Relaxed structures: SnO2

The amount of Zr in SnO2 was varied, by putting it in place of one Sn atom in cells of 24 and 12 atoms. In each cell the atoms and the lattice relaxed.

SnO2 (P42/mnm), relaxed in GAM (VASP):
{"group": "P4_2/mnm", "cell": {"a": 4.842, "c": 3.246}, "sites": [["O", "4f", 0.1932, 0.8068, 0.5], ["Sn", "2a", 0, 0, 0]]}

SnO2 (P42/mnm), relaxed in r2SCAN+SOC (our DFT code):
{"group": "P4_2/mnm", "cell": {"a": 4.759, "c": 3.2}, "sites": [["O", "4f", 0.1941, 0.8059, 0.5], ["Sn", "2a", 0, 0, 0]]}

SnO2 (P42/mnm), relaxed in PBE0+SOC (our DFT code):
{"group": "P4_2/mnm", "cell": {"a": 4.754, "c": 3.189}, "sites": [["O", "4f", 0.1939, 0.8061, 0.5], ["Sn", "2a", 0, 0, 0]]}

Zr substituting for Sn in SnO2 (P42/mnm), 12.5% Zr, relaxed in HSE06 (our DFT code):
{"group": "Immm", "cell": {"a": 6.738, "b": 6.754, "c": 12.788}, "sites": [["O", "4g", 0, 0.3079, 0], ["O", "4h", 0, 0.3069, 0.5], ["O", "8l", 0, 0.3055, 0.2492], ["O", "8m", 0.1938, 0, 0.3756], ["O", "8m", 0.1955, 0, 0.1271], ["Sn", "2c", 0, 0, 0.5], ["Sn", "4i", 0, 0, 0.2511], ["Sn", "4j", 0, 0.5, 0.1248], ["Sn", "4j", 0, 0.5, 0.374], ["Zr", "2a", 0, 0, 0]]}

Zr substituting for Sn in SnO2 (P42/mnm), 12.5% Zr, relaxed in PBEsol (our DFT code):
{"group": "Immm", "cell": {"a": 6.755, "b": 6.773, "c": 12.868}, "sites": [["O", "4g", 0, 0.3072, 0], ["O", "4h", 0, 0.3069, 0.5], ["O", "8l", 0, 0.3056, 0.2491], ["O", "8m", 0.1937, 0, 0.3755], ["O", "8m", 0.1949, 0, 0.1264], ["Sn", "2c", 0, 0, 0.5], ["Sn", "4i", 0, 0, 0.2509], ["Sn", "4j", 0, 0.5, 0.1245], ["Sn", "4j", 0, 0.5, 0.374], ["Zr", "2a", 0, 0, 0]]}

Zr substituting for Sn in SnO2 (P42/mnm), 12.5% Zr, relaxed in r2SCAN (our DFT code):
{"group": "Immm", "cell": {"a": 6.745, "b": 6.764, "c": 12.837}, "sites": [["O", "4g", 0, 0.3079, 0], ["O", "4h", 0, 0.3067, 0.5], ["O", "8l", 0, 0.3053, 0.2492], ["O", "8m", 0.194, 0, 0.3756], ["O", "8m", 0.1957, 0, 0.1272], ["Sn", "2c", 0, 0, 0.5], ["Sn", "4i", 0, 0, 0.2512], ["Sn", "4j", 0, 0.5, 0.1248], ["Sn", "4j", 0, 0.5, 0.374], ["Zr", "2a", 0, 0, 0]]}

Zr substituting for Sn in SnO2 (P42/mnm), 12.5% Zr, relaxed in optB86b-vdW (VASP):
{"group": "Immm", "cell": {"a": 6.786, "b": 6.804, "c": 12.95}, "sites": [["O", "4g", 0, 0.3069, 0], ["O", "4h", 0, 0.3068, 0.5], ["O", "8l", 0, 0.3055, 0.2491], ["O", "8m", 0.1939, 0, 0.3755], ["O", "8m", 0.1949, 0, 0.1263], ["Sn", "2c", 0, 0, 0.5], ["Sn", "4i", 0, 0, 0.2509], ["Sn", "4j", 0, 0.5, 0.1245], ["Sn", "4j", 0, 0.5, 0.3739], ["Zr", "2a", 0, 0, 0]]}

Zr substituting for Sn in SnO2 (P42/mnm), 12.5% Zr, relaxed in GAM (VASP):
{"group": "Immm", "cell": {"a": 6.854, "b": 6.871, "c": 13.003}, "sites": [["O", "4g", 0, 0.3073, 0], ["O", "4h", 0, 0.3074, 0.5], ["O", "8l", 0, 0.3062, 0.2491], ["O", "8m", 0.1932, 0, 0.3755], ["O", "8m", 0.1943, 0, 0.126], ["Sn", "2c", 0, 0, 0.5], ["Sn", "4i", 0, 0, 0.2508], ["Sn", "4j", 0, 0.5, 0.1245], ["Sn", "4j", 0, 0.5, 0.374], ["Zr", "2a", 0, 0, 0]]}

Zr substituting for Sn in SnO2 (P42/mnm), 12.5% Zr, relaxed in r2SCAN+SOC (our DFT code):
{"group": "Immm", "cell": {"a": 6.745, "b": 6.763, "c": 12.835}, "sites": [["O", "4g", 0, 0.3079, 0], ["O", "4h", 0, 0.3067, 0.5], ["O", "8l", 0, 0.3053, 0.2492], ["O", "8m", 0.194, 0, 0.3756], ["O", "8m", 0.1957, 0, 0.1272], ["Sn", "2c", 0, 0, 0.5], ["Sn", "4i", 0, 0, 0.2512], ["Sn", "4j", 0, 0.5, 0.1248], ["Sn", "4j", 0, 0.5, 0.3739], ["Zr", "2a", 0, 0, 0]]}

Zr substituting for Sn in SnO2 (P42/mnm), 12.5% Zr, relaxed in PBE0+SOC (our DFT code):
{"group": "Immm", "cell": {"a": 6.735, "b": 6.752, "c": 12.79}, "sites": [["O", "4g", 0, 0.308, 0], ["O", "4h", 0, 0.3069, 0.5], ["O", "8l", 0, 0.3055, 0.2492], ["O", "8m", 0.1938, 0, 0.3756], ["O", "8m", 0.1955, 0, 0.1271], ["Sn", "2c", 0, 0, 0.5], ["Sn", "4i", 0, 0, 0.2511], ["Sn", "4j", 0, 0.5, 0.1248], ["Sn", "4j", 0, 0.5, 0.374], ["Zr", "2a", 0, 0, 0]]}

Zr substituting for Sn in SnO2 (P42/mnm), 12.5% Zr, relaxed in AM05 (SIESTA):
{"group": "Immm", "cell": {"a": 6.812, "b": 6.831, "c": 13.05}, "sites": [["O", "4g", 0, 0.3064, 0], ["O", "4h", 0, 0.3078, 0.5], ["O", "8l", 0, 0.3067, 0.2489], ["O", "8m", 0.1927, 0, 0.3754], ["O", "8m", 0.1931, 0, 0.1252], ["Sn", "2c", 0, 0, 0.5], ["Sn", "4i", 0, 0, 0.2505], ["Sn", "4j", 0, 0.5, 0.1242], ["Sn", "4j", 0, 0.5, 0.3739], ["Zr", "2a", 0, 0, 0]]}

Zr substituting for Sn in SnO2 (P42/mnm), 25% Zr, relaxed in HSE06 (our DFT code):
{"group": "Immm", "cell": {"a": 6.413, "b": 6.75, "c": 6.783}, "sites": [["O", "4i", 0, 0, 0.3069], ["O", "4j", 0, 0.5, 0.1933], ["O", "8n", 0.2465, 0.3045, 0.5], ["Sn", "2b", 0, 0.5, 0.5], ["Sn", "4f", 0.2482, 0, 0.5], ["Zr", "2a", 0, 0, 0]]}

Zr substituting for Sn in SnO2 (P42/mnm), 25% Zr, relaxed in PBEsol (our DFT code):
{"group": "Immm", "cell": {"a": 6.446, "b": 6.765, "c": 6.799}, "sites": [["O", "4i", 0, 0, 0.3062], ["O", "4j", 0, 0.5, 0.1933], ["O", "8n", 0.2478, 0.305, 0.5], ["Sn", "2b", 0, 0.5, 0.5], ["Sn", "4f", 0.2479, 0, 0.5], ["Zr", "2a", 0, 0, 0]]}

Zr substituting for Sn in SnO2 (P42/mnm), 25% Zr, relaxed in r2SCAN (our DFT code):
{"group": "Immm", "cell": {"a": 6.437, "b": 6.759, "c": 6.794}, "sites": [["O", "4i", 0, 0, 0.3068], ["O", "4j", 0, 0.5, 0.1935], ["O", "8n", 0.2464, 0.3043, 0.5], ["Sn", "2b", 0, 0.5, 0.5], ["Sn", "4f", 0.2482, 0, 0.5], ["Zr", "2a", 0, 0, 0]]}

Zr substituting for Sn in SnO2 (P42/mnm), 25% Zr, relaxed in optB86b-vdW (VASP):
{"group": "Immm", "cell": {"a": 6.487, "b": 6.795, "c": 6.831}, "sites": [["O", "4i", 0, 0, 0.3059], ["O", "4j", 0, 0.5, 0.1935], ["O", "8n", 0.248, 0.305, 0.5], ["Sn", "2b", 0, 0.5, 0.5], ["Sn", "4f", 0.2478, 0, 0.5], ["Zr", "2a", 0, 0, 0]]}

Zr substituting for Sn in SnO2 (P42/mnm), 25% Zr, relaxed in GAM (VASP):
{"group": "Immm", "cell": {"a": 6.514, "b": 6.86, "c": 6.894}, "sites": [["O", "4i", 0, 0, 0.3062], ["O", "4j", 0, 0.5, 0.1928], ["O", "8n", 0.2485, 0.3057, 0.5], ["Sn", "2b", 0, 0.5, 0.5], ["Sn", "4f", 0.2478, 0, 0.5], ["Zr", "2a", 0, 0, 0]]}

Zr substituting for Sn in SnO2 (P42/mnm), 25% Zr, relaxed in r2SCAN+SOC (our DFT code):
{"group": "Immm", "cell": {"a": 6.436, "b": 6.758, "c": 6.794}, "sites": [["O", "4i", 0, 0, 0.3069], ["O", "4j", 0, 0.5, 0.1934], ["O", "8n", 0.2464, 0.3043, 0.5], ["Sn", "2b", 0, 0.5, 0.5], ["Sn", "4f", 0.2481, 0, 0.5], ["Zr", "2a", 0, 0, 0]]}

Zr substituting for Sn in SnO2 (P42/mnm), 25% Zr, relaxed in PBE0+SOC (our DFT code):
{"group": "Immm", "cell": {"a": 6.414, "b": 6.747, "c": 6.78}, "sites": [["O", "4i", 0, 0, 0.3069], ["O", "4j", 0, 0.5, 0.1933], ["O", "8n", 0.2465, 0.3045, 0.5], ["Sn", "2b", 0, 0.5, 0.5], ["Sn", "4f", 0.2482, 0, 0.5], ["Zr", "2a", 0, 0, 0]]}

Zr substituting for Sn in SnO2 (P42/mnm), 25% Zr, relaxed in AM05 (SIESTA):
{"group": "Immm", "cell": {"a": 6.531, "b": 6.811, "c": 6.85}, "sites": [["O", "4i", 0, 0, 0.3053], ["O", "4j", 0, 0.5, 0.1924], ["O", "8n", 0.2498, 0.3068, 0.5], ["Sn", "2b", 0, 0.5, 0.5], ["Sn", "4f", 0.2474, 0, 0.5], ["Zr", "2a", 0, 0, 0]]}
